Relaxed structures: Ca2PdCuP2

In Ca2PdCuP2, every Ca atom was replaced by Sr, Cd or Eu. Each began in the structure of Ca2PdCuP2, and the atoms and the lattice relaxed within its symmetry.

Ca2PdCuP2 (P-6m2), relaxed in PBEsol (our DFT code):
{"group": "P-6m2", "cell": {"a": 4.003, "c": 8.093}, "sites": [["Ca", "2g", 0, 0, 0.2511], ["Cu", "1f", "2/3", "1/3", 0.5], ["P", "1d", "1/3", "2/3", 0.5], ["P", "1e", "2/3", "1/3", 0], ["Pd", "1c", "1/3", "2/3", 0]]}

Ca2PdCuP2 (P-6m2), relaxed in AM05 (Quantum ESPRESSO):
{"group": "P-6m2", "cell": {"a": 4.004, "c": 8.101}, "sites": [["Ca", "2g", 0, 0, 0.2512], ["Cu", "1f", "2/3", "1/3", 0.5], ["P", "1d", "1/3", "2/3", 0.5], ["P", "1e", "2/3", "1/3", 0], ["Pd", "1c", "1/3", "2/3", 0]]}

Ca2PdCuP2 (P-6m2), relaxed in HISS (our DFT code):
{"group": "P-6m2", "cell": {"a": 4.049, "c": 8.133}, "sites": [["Ca", "2g", 0, 0, 0.2513], ["Cu", "1f", "2/3", "1/3", 0.5], ["P", "1d", "1/3", "2/3", 0.5], ["P", "1e", "2/3", "1/3", 0], ["Pd", "1c", "1/3", "2/3", 0]]}

Sr2PdCuP2 (P-6m2), relaxed in PBEsol (our DFT code):
{"group": "P-6m2", "cell": {"a": 4.077, "c": 8.666}, "sites": [["Cu", "1f", "2/3", "1/3", 0.5], ["P", "1d", "1/3", "2/3", 0.5], ["P", "1e", "2/3", "1/3", 0], ["Pd", "1c", "1/3", "2/3", 0], ["Sr", "2g", 0, 0, 0.2507]]}

Sr2PdCuP2 (P-6m2), relaxed in r2SCAN (our DFT code):
{"group": "P-6m2", "cell": {"a": 4.119, "c": 8.744}, "sites": [["Cu", "1f", "2/3", "1/3", 0.5], ["P", "1d", "1/3", "2/3", 0.5], ["P", "1e", "2/3", "1/3", 0], ["Pd", "1c", "1/3", "2/3", 0], ["Sr", "2g", 0, 0, 0.2507]]}

Sr2PdCuP2 (P-6m2), relaxed in HSE06 (our DFT code):
{"group": "P-6m2", "cell": {"a": 4.132, "c": 8.722}, "sites": [["Cu", "1f", "2/3", "1/3", 0.5], ["P", "1d", "1/3", "2/3", 0.5], ["P", "1e", "2/3", "1/3", 0], ["Pd", "1c", "1/3", "2/3", 0], ["Sr", "2g", 0, 0, 0.248]]}

Cd2PdCuP2 (P-6m2), unstable to distortion according to a learned potential, relaxed in AM05 (Quantum ESPRESSO):
{"group": "P-6m2", "cell": {"a": 3.969, "c": 7.523}, "sites": [["Cd", "2g", 0, 0, 0.2502], ["Cu", "1f", "2/3", "1/3", 0.5], ["P", "1d", "1/3", "2/3", 0.5], ["P", "1e", "2/3", "1/3", 0], ["Pd", "1c", "1/3", "2/3", 0]]}

Cd2PdCuP2 (P-6m2), unstable to distortion according to a learned potential, relaxed in r2SCAN (our DFT code):
{"group": "P-6m2", "cell": {"a": 3.988, "c": 7.675}, "sites": [["Cd", "2g", 0, 0, 0.25], ["Cu", "1f", "2/3", "1/3", 0.5], ["P", "1d", "1/3", "2/3", 0.5], ["P", "1e", "2/3", "1/3", 0], ["Pd", "1c", "1/3", "2/3", 0]]}

Cd2PdCuP2 (P-6m2), unstable to distortion according to a learned potential, relaxed in HSE06 (our DFT code):
{"group": "P-6m2", "cell": {"a": 4.003, "c": 7.616}, "sites": [["Cd", "2g", 0, 0, 0.246], ["Cu", "1f", "2/3", "1/3", 0.5], ["P", "1d", "1/3", "2/3", 0.5], ["P", "1e", "2/3", "1/3", 0], ["Pd", "1c", "1/3", "2/3", 0]]}

Eu2PdCuP2 (P-6m2), spin-polarized, relaxed in r2SCAN (our DFT code):
{"group": "P-6m2", "cell": {"a": 4.116, "c": 8.219}, "sites": [["Cu", "1f", "2/3", "1/3", 0.5], ["Eu", "2g", 0, 0, 0.2482], ["P", "1d", "1/3", "2/3", 0.5], ["P", "1e", "2/3", "1/3", 0], ["Pd", "1c", "1/3", "2/3", 0]]}

Eu2PdCuP2 (P-6m2), spin-polarized, relaxed in HISS (our DFT code):
{"group": "P-6m2", "cell": {"a": 4.118, "c": 8.504}, "sites": [["Cu", "1f", "2/3", "1/3", 0.5], ["Eu", "2g", 0, 0, 0.2501], ["P", "1d", "1/3", "2/3", 0.5], ["P", "1e", "2/3", "1/3", 0], ["Pd", "1c", "1/3", "2/3", 0]]}

Eu2PdCuP2 (P-6m2), spin-polarized, relaxed in HSE06 (our DFT code):
{"group": "P-6m2", "cell": {"a": 4.121, "c": 8.499}, "sites": [["Cu", "1f", "2/3", "1/3", 0.5], ["Eu", "2g", 0, 0, 0.25], ["P", "1d", "1/3", "2/3", 0.5], ["P", "1e", "2/3", "1/3", 0], ["Pd", "1c", "1/3", "2/3", 0]]}

Eu2PdCuP2 (P-6m2), held on the lattice of Ca2PdCuP2, spin-polarized, relaxed in PBEsol (our DFT code):
{"group": "P-6m2", "cell": {"a": 4.003, "c": 8.093}, "sites": [["Cu", "1f", "2/3", "1/3", 0.5], ["Eu", "2g", 0, 0, 0.2501], ["P", "1d", "1/3", "2/3", 0.5], ["P", "1e", "2/3", "1/3", 0], ["Pd", "1c", "1/3", "2/3", 0]]}

Eu2PdCuP2 (P-6m2), held on the lattice of Ca2PdCuP2, spin-polarized, relaxed in r2SCAN (our DFT code):
{"group": "P-6m2", "cell": {"a": 4.034, "c": 8.168}, "sites": [["Cu", "1f", "2/3", "1/3", 0.5], ["Eu", "2g", 0, 0, 0.2496], ["P", "1d", "1/3", "2/3", 0.5], ["P", "1e", "2/3", "1/3", 0], ["Pd", "1c", "1/3", "2/3", 0]]}

Eu2PdCuP2 (P-6m2), held on the lattice of Ca2PdCuP2, spin-polarized, relaxed in HSE06 (our DFT code):
{"group": "P-6m2", "cell": {"a": 4.052, "c": 8.162}, "sites": [["Cu", "1f", "2/3", "1/3", 0.5], ["Eu", "2g", 0, 0, 0.2519], ["P", "1d", "1/3", "2/3", 0.5], ["P", "1e", "2/3", "1/3", 0], ["Pd", "1c", "1/3", "2/3", 0]]}
